Relaxed structures: SnGeO4

One point defect at a time was put into SnGeO4: O vacancy (next to 1 Ge and 2 Sn); Ge vacancy; Ge interstitial. The perfect cell has 36 atoms. Its lattice was held, and the atoms relaxed.

SnGeO4 (C2/m), relaxed in HSE06:
{"group": "C2/m", "cell": {"a": 14.037, "b": 3.03, "c": 10.099, "beta": 132.92}, "sites": [["Ge", "4i", 0.1707, 0, 0.5164], ["O", "4i", 0.0528, 0.5, 0.3934], ["O", "4i", 0.1517, 0, 0.9485], ["O", "4i", 0.1631, 0, 0.6919], ["O", "4i", 0.2104, 0, 0.3723], ["Sn", "4i", 0.1458, 0.5, 0.8103]]}

SnGeO4 (C2/m), relaxed in PBEsol:
{"group": "C2/m", "cell": {"a": 14.101, "b": 3.046, "c": 10.165, "beta": 133.08}, "sites": [["Ge", "4i", 0.171, 0, 0.5169], ["O", "4i", 0.0529, 0.5, 0.3943], ["O", "4i", 0.15, 0, 0.9478], ["O", "4i", 0.1647, 0, 0.6936], ["O", "4i", 0.2088, 0, 0.3699], ["Sn", "4i", 0.1464, 0.5, 0.8106]]}

SnGeO4 (C2/m), relaxed in r2SCAN:
{"group": "C2/m", "cell": {"a": 14.042, "b": 3.037, "c": 10.12, "beta": 132.96}, "sites": [["Ge", "4i", 0.1709, 0, 0.5169], ["O", "4i", 0.0528, 0.5, 0.3942], ["O", "4i", 0.1509, 0, 0.9484], ["O", "4i", 0.1638, 0, 0.6925], ["O", "4i", 0.2093, 0, 0.371], ["Sn", "4i", 0.146, 0.5, 0.8104]]}

A neutral O vacancy (next to 1 Ge and 2 Sn) in SnGeO4 (C2/m), 36-atom cell, relaxed in HSE06:
35
Lattice="-0.0694 4.5449 7.0183 0.0694 4.5449 -7.0183 -7.3972 4.5449 0.0683" pbc="T T T"
Ge -3.51 6.057 -5.743
O -4.426 7.634 -4.91
O -6.978 9.09 -4.457
O -2.245 6.082 -4.437
Sn -6.001 7.572 -3.55
Sn -1.386 4.545 -3.378
Sn -1.38 7.7 -3.432
O -0.414 2.977 -2.536
O -5.035 6.089 -2.549
O -0.414 6.113 -2.536
O -5.134 9.09 -2.467
O -2.881 4.545 -1.983
O -2.874 7.589 -1.964
Ge -3.783 6.076 -1.217
Ge -3.801 9.09 -1.184
O -4.711 4.545 -0.373
O -4.626 7.553 -0.268
O -4.626 10.627 -0.268
O -2.779 3.095 0.403
O -2.779 5.994 0.403
O -2.751 9.09 0.37
Ge -3.779 4.545 1.178
Ge -3.579 7.578 1.276
O -4.495 6.001 2.108
O -4.488 9.09 2.07
O -6.994 7.589 2.527
O -6.994 10.59 2.527
O -2.315 7.553 2.581
Sn -6.071 6.063 3.468
Sn -5.995 9.09 3.462
Sn -1.45 5.934 3.586
O -5.105 7.546 4.469
O -0.258 4.545 4.618
O -2.944 6.045 5.054
Ge -3.852 7.559 5.801

A neutral O vacancy (next to 1 Ge and 2 Sn) in SnGeO4 (C2/m), 36-atom cell, relaxed in PBEsol:
35
Lattice="-0.0532 4.569 7.0504 0.0532 4.569 -7.0504 -7.425 4.569 0.0513" pbc="T T T"
Ge -3.534 6.087 -5.781
O -4.439 7.661 -4.934
O -2.25 6.107 -4.473
O -7.009 9.138 -4.512
Sn -6.032 7.611 -3.581
Sn -1.399 7.729 -3.461
Sn -1.393 4.569 -3.396
O -5.084 6.114 -2.555
O -0.425 2.99 -2.531
O -0.425 6.148 -2.531
O -5.177 9.138 -2.483
O -2.904 4.569 -2.004
O -2.902 7.632 -1.996
Ge -3.808 6.104 -1.224
Ge -3.826 9.138 -1.2
O -4.722 4.569 -0.353
O -4.663 7.592 -0.278
O -4.663 10.684 -0.278
O -2.756 3.094 0.389
O -2.756 6.044 0.389
O -2.748 9.138 0.355
Ge -3.735 4.569 1.2
Ge -3.587 7.62 1.27
O -4.492 6.046 2.117
O -4.498 9.138 2.073
O -7.016 7.63 2.502
O -7.016 10.646 2.502
O -2.303 7.6 2.577
Sn -6.085 6.096 3.469
Sn -6.017 9.138 3.462
Sn -1.452 5.978 3.589
O -5.137 7.593 4.495
O -0.284 4.569 4.639
O -2.955 6.075 5.055
Ge -3.861 7.603 5.826

A neutral O vacancy (next to 1 Ge and 2 Sn) in SnGeO4 (C2/m), 36-atom cell, relaxed in r2SCAN:
35
Lattice="-0.0612 4.5557 7.0209 0.0612 4.5557 -7.0209 -7.4062 4.5557 0.0597" pbc="T T T"
Ge -3.519 6.069 -5.751
O -4.428 7.64 -4.913
O -6.99 9.111 -4.476
O -2.248 6.088 -4.446
Sn -6.011 7.588 -3.561
Sn -1.387 4.556 -3.375
Sn -1.395 7.709 -3.445
O -0.417 2.98 -2.528
O -5.061 6.097 -2.541
O -0.417 6.131 -2.528
O -5.148 9.111 -2.474
O -2.894 4.556 -1.991
O -2.891 7.608 -1.982
Ge -3.796 6.086 -1.215
Ge -3.813 9.111 -1.193
O -4.7 4.556 -0.344
O -4.643 7.571 -0.272
O -4.643 10.652 -0.272
O -2.758 3.084 0.391
O -2.758 6.027 0.391
O -2.749 9.111 0.358
Ge -3.725 4.556 1.202
Ge -3.58 7.598 1.27
O -4.489 6.027 2.108
O -4.49 9.111 2.069
O -7.004 7.608 2.507
O -7.004 10.615 2.507
O -2.31 7.579 2.575
Sn -6.072 6.079 3.459
Sn -6.004 9.111 3.453
Sn -1.456 5.958 3.575
O -5.122 7.571 4.479
O -0.284 4.556 4.614
O -2.952 6.059 5.039
Ge -3.858 7.581 5.805

A neutral Ge vacancy in SnGeO4 (C2/m), 36-atom cell, spin-polarized, relaxed in HSE06:
35
Lattice="-0.0694 4.5449 7.0183 0.0694 4.5449 -7.0183 -7.3972 4.5449 0.0683" pbc="T T T"
Ge -3.494 6.088 -5.75
O -4.441 7.576 -4.973
O -2.184 6.045 -4.48
O -6.936 9.09 -4.49
Sn -5.963 7.542 -3.609
Sn -1.326 4.545 -3.396
Sn -1.422 7.57 -3.275
O -0.316 3.049 -2.492
O -5.118 6.028 -2.543
O -0.316 6.041 -2.492
O -5.197 9.09 -2.397
O -2.844 4.545 -2.037
O -2.917 7.4 -1.998
Ge -3.741 6.02 -1.269
O -4.583 4.545 -0.331
O -4.775 7.381 -0.198
O -4.775 10.799 -0.198
O -2.732 3.031 0.375
O -2.732 6.059 0.375
O -2.649 9.09 0.409
Ge -3.529 4.545 1.239
Ge -3.563 7.547 1.269
O -4.51 6.059 2.045
O -4.492 9.09 2.011
O -7.086 7.578 2.549
O -2.253 7.59 2.538
O -7.086 10.601 2.549
O -2.339 4.545 2.641
Sn -6.032 6.093 3.409
Sn -6.067 9.09 3.4
Sn -1.492 6.065 3.743
O -5.188 7.606 4.476
O -0.447 4.545 4.554
O -2.986 6.235 5.02
Ge -3.81 7.615 5.749

A neutral Ge vacancy in SnGeO4 (C2/m), 36-atom cell, spin-polarized, relaxed in PBEsol:
35
Lattice="-0.0532 4.569 7.0504 0.0532 4.569 -7.0504 -7.425 4.569 0.0513" pbc="T T T"
Ge -3.518 6.067 -5.842
O -4.463 7.606 -5.017
O -2.234 6.087 -4.488
O -7.023 9.138 -4.528
Sn -5.972 7.621 -3.586
Sn -1.376 4.569 -3.39
Sn -1.391 7.607 -3.356
O -5.124 9.138 -2.551
O -0.361 3.059 -2.468
O -5.155 6.061 -2.539
O -0.361 6.079 -2.468
O -2.909 4.569 -2.029
O -2.918 7.428 -2.032
Ge -3.813 6.058 -1.234
O -4.65 4.569 -0.302
O -4.736 7.418 -0.235
O -4.736 10.859 -0.235
O -2.712 3.066 0.363
O -2.712 6.072 0.363
O -2.697 9.138 0.417
Ge -3.571 7.64 1.208
Ge -3.565 4.569 1.265
O -4.516 6.102 2.034
O -4.535 9.138 2.016
O -7.076 7.593 2.542
O -7.076 10.683 2.542
O -2.321 4.569 2.636
O -2.287 7.62 2.563
Sn -6.063 9.138 3.4
Sn -6.025 6.086 3.464
Sn -1.444 6.1 3.695
O -5.208 7.646 4.511
O -0.436 4.569 4.574
O -2.971 6.279 5.019
Ge -3.866 7.65 5.816

A neutral Ge vacancy in SnGeO4 (C2/m), 36-atom cell, spin-polarized, relaxed in r2SCAN:
35
Lattice="-0.0612 4.5557 7.0209 0.0612 4.5557 -7.0209 -7.4062 4.5557 0.0597" pbc="T T T"
Ge -3.499 6.089 -5.779
O -4.448 7.583 -4.988
O -2.2 6.06 -4.48
O -6.959 9.111 -4.49
Sn -5.956 7.572 -3.589
Sn -1.341 4.556 -3.383
Sn -1.415 7.588 -3.3
O -0.338 3.049 -2.471
O -5.133 6.035 -2.535
O -0.338 6.063 -2.471
O -5.175 9.111 -2.454
O -2.872 4.556 -2.035
O -2.94 7.428 -2.011
Ge -3.772 6.035 -1.254
O -4.614 4.556 -0.316
O -4.759 7.406 -0.218
O -4.759 10.817 -0.218
O -2.718 3.045 0.361
O -2.718 6.066 0.361
O -2.65 9.111 0.405
Ge -3.537 4.556 1.24
Ge -3.561 7.578 1.242
O -4.509 6.084 2.033
O -4.497 9.111 2.006
O -7.082 7.583 2.54
O -2.262 7.607 2.541
O -7.082 10.64 2.54
O -2.334 4.556 2.632
Sn -6.017 6.095 3.432
Sn -6.064 9.111 3.386
Sn -1.476 6.079 3.721
O -5.194 7.632 4.486
O -0.443 4.556 4.559
O -3.002 6.239 5.01
Ge -3.834 7.632 5.767

A neutral Ge interstitial in SnGeO4 (C2/m), 36-atom cell, relaxed in HSE06:
37
Lattice="-0.0694 4.5449 7.0183 0.0694 4.5449 -7.0183 -7.3972 4.5449 0.0683" pbc="T T T"
Ge -3.467 6.021 -5.808
O -4.392 7.528 -5.001
O -2.18 6.042 -4.48
O -6.871 9.086 -4.43
Sn -5.878 7.462 -3.615
Sn -1.277 4.549 -3.396
Sn -1.27 7.585 -3.423
O -5.031 9.062 -2.58
O -0.315 2.957 -2.524
O -0.299 6.081 -2.509
O -5.24 6.08 -2.28
O -2.853 7.545 -2.088
O -2.833 4.561 -2.032
Ge -3.694 6.071 -1.3
Ge -3.753 9.089 -1.27
Sn -6.757 5.47 -0.743
O -4.666 4.541 -0.313
O -4.574 7.592 -0.323
O -4.589 10.557 -0.336
O -2.759 3.04 0.276
O -2.728 6.034 0.304
O -2.654 9.082 0.283
Ge -3.568 4.532 1.208
Ge -3.555 7.604 1.222
Ge -6.542 9.084 1.296
O -4.562 9.094 1.908
O -4.465 6.069 2.008
O -7.061 10.571 2.444
O -2.249 4.513 2.491
O -7.054 7.595 2.458
O -2.266 7.61 2.536
Sn -1.42 6.044 3.516
Sn -5.929 6.17 3.46
O -0.597 4.589 4.645
O -5.171 7.599 4.551
O -2.917 6.056 4.943
Ge -3.87 7.533 5.713

A neutral Ge interstitial in SnGeO4 (C2/m), 36-atom cell, relaxed in PBEsol:
37
Lattice="-0.0532 4.569 7.0504 0.0532 4.569 -7.0504 -7.425 4.569 0.0513" pbc="T T T"
Ge -3.487 6.053 -5.845
O -4.412 7.57 -5.032
O -2.187 6.073 -4.512
O -6.903 9.135 -4.482
Sn -5.909 7.502 -3.643
Sn -1.285 4.572 -3.413
Sn -1.278 7.623 -3.445
O -5.071 9.109 -2.593
O -0.32 2.966 -2.511
O -0.31 6.113 -2.498
O -5.273 6.093 -2.313
O -2.88 7.586 -2.112
O -2.852 4.581 -2.049
Ge -3.721 6.1 -1.315
Ge -3.773 9.135 -1.286
Sn -6.793 5.532 -0.768
O -4.699 4.573 -0.322
O -4.618 7.627 -0.327
O -4.631 10.608 -0.34
O -2.758 3.054 0.258
O -2.721 6.07 0.293
O -2.648 9.126 0.269
Ge -3.575 4.556 1.205
Ge -3.559 7.64 1.218
Ge -6.531 9.131 1.29
O -4.569 9.14 1.929
O -4.467 6.1 2.015
O -7.067 7.621 2.436
O -7.076 10.633 2.424
O -2.23 4.533 2.48
O -2.256 7.651 2.539
Sn -1.413 6.074 3.526
Sn -5.942 6.203 3.473
O -5.208 7.669 4.564
O -0.596 4.613 4.676
O -2.932 6.088 4.949
Ge -3.889 7.574 5.726

A neutral Ge interstitial in SnGeO4 (C2/m), 36-atom cell, relaxed in r2SCAN:
37
Lattice="-0.0612 4.5557 7.0209 0.0612 4.5557 -7.0209 -7.4062 4.5557 0.0597" pbc="T T T"
Ge -3.476 6.037 -5.813
O -4.397 7.546 -5.004
O -2.184 6.057 -4.489
O -6.882 9.107 -4.45
Sn -5.889 7.478 -3.62
Sn -1.281 4.56 -3.4
Sn -1.274 7.603 -3.426
O -5.046 9.084 -2.581
O -0.317 2.963 -2.516
O -0.301 6.096 -2.501
O -5.255 6.083 -2.287
O -2.865 7.563 -2.099
O -2.843 4.572 -2.041
Ge -3.705 6.085 -1.307
Ge -3.761 9.111 -1.276
Sn -6.772 5.481 -0.742
O -4.68 4.55 -0.313
O -4.588 7.607 -0.325
O -4.603 10.586 -0.339
O -2.752 3.049 0.266
O -2.721 6.048 0.295
O -2.651 9.103 0.275
Ge -3.564 4.542 1.204
Ge -3.558 7.621 1.221
Ge -6.547 9.104 1.286
O -4.57 9.116 1.913
O -4.462 6.083 2.007
O -7.055 7.615 2.443
O -7.063 10.592 2.43
O -2.243 4.523 2.485
O -2.263 7.629 2.53
Sn -1.416 6.058 3.516
Sn -5.932 6.186 3.457
O -5.181 7.632 4.546
O -0.589 4.599 4.653
O -2.921 6.071 4.935
Ge -3.876 7.555 5.708
